Relaxed structures: Tl2GeCl3I3

Biaxial strain was applied to Tl2GeCl3I3 in the (0001) plane. Positive strain is tensile. Indices refer to the conventional cell of the ordered crystal (R3m). The atoms and the rest of the lattice relaxed, so that the only stress is the imposed one.

Tl2GeCl3I3 (R3m), unstable to distortion according to a learned potential, relaxed in rev-vdW-DF2 (VASP):
{"group": "R3m", "cell": {"a": 7.603, "c": 17.537}, "sites": [["Cl", "9b", 0.1872, 0.3745, 0.5826], ["Ge", "3a", 0, 0, 0.9914], ["I", "9b", 0.1694, 0.3389, 0.0841], ["Tl", "3a", 0, 0, 0.2504], ["Tl", "3a", 0, 0, 0.7581]]}

Tl2GeCl3I3 (R3m), -1.5% biaxial strain in the (0001) plane, relaxed in rev-vdW-DF2 (VASP):
{"group": "R3m", "cell": {"a": 7.489, "c": 17.682}, "sites": [["Cl", "9b", 0.1849, 0.3697, 0.5833], ["Ge", "3a", 0, 0, 0.9912], ["I", "9b", 0.1702, 0.3404, 0.084], ["Tl", "3a", 0, 0, 0.2501], ["Tl", "3a", 0, 0, 0.757]]}

Tl2GeCl3I3 (R3m), +1.5% biaxial strain in the (0001) plane, relaxed in rev-vdW-DF2 (VASP):
{"group": "R3m", "cell": {"a": 7.717, "c": 17.389}, "sites": [["Cl", "9b", 0.1896, 0.3792, 0.5819], ["Ge", "3a", 0, 0, 0.9915], ["I", "9b", 0.1685, 0.3369, 0.0842], ["Tl", "3a", 0, 0, 0.2511], ["Tl", "3a", 0, 0, 0.759]]}

Tl2GeCl3I3 (R3m), +3% biaxial strain in the (0001) plane, relaxed in rev-vdW-DF2 (VASP):
{"group": "R3m", "cell": {"a": 7.831, "c": 17.238}, "sites": [["Cl", "9b", 0.1918, 0.3836, 0.5812], ["Ge", "3a", 0, 0, 0.9916], ["I", "9b", 0.1673, 0.3345, 0.0846], ["Tl", "3a", 0, 0, 0.2517], ["Tl", "3a", 0, 0, 0.7591]]}

Tl2GeCl3I3 (R3m), +3% biaxial strain in the (0001) plane, other dimensions held, relaxed in rev-vdW-DF2 (VASP):
{"group": "R3m", "cell": {"a": 7.831, "c": 17.537}, "sites": [["Cl", "9b", 0.1918, 0.3836, 0.5817], ["Ge", "3a", 0, 0, 0.9909], ["I", "9b", 0.1671, 0.3342, 0.083], ["Tl", "3a", 0, 0, 0.2527], ["Tl", "3a", 0, 0, 0.7622]]}
